Relaxed structures: BaSrZr2O6

The crystal structure of BaSrZr2O6 was changed from Pmm2 to Cmmm or P4/mmm. The composition was held, and the atoms and the lattice relaxed within each structure's symmetry.

BaSrZr2O6 (Cmmm), unstable to distortion according to a learned potential, relaxed in PBE:
{"group": "Cmmm", "cell": {"a": 8.322, "b": 8.376, "c": 4.219}, "sites": [["Ba", "2d", 0, 0, 0.5], ["O", "4f", 0.25, 0.25, 0.5], ["O", "4g", 0.2105, 0.5, 0], ["O", "4i", 0, 0.2162, 0], ["Sr", "2c", 0, 0.5, 0.5], ["Zr", "4e", 0.25, 0.25, 0]]}

BaSrZr2O6 (P4/mmm), unstable to distortion according to a learned potential, relaxed in PBE:
{"group": "P4/mmm", "cell": {"a": 4.2, "c": 8.398}, "sites": [["Ba", "1c", 0.5, 0.5, 0], ["O", "1a", 0, 0, 0], ["O", "1b", 0, 0, 0.5], ["O", "4i", 0, 0.5, 0.2563], ["Sr", "1d", 0.5, 0.5, 0.5], ["Zr", "2g", 0, 0, 0.2532]]}
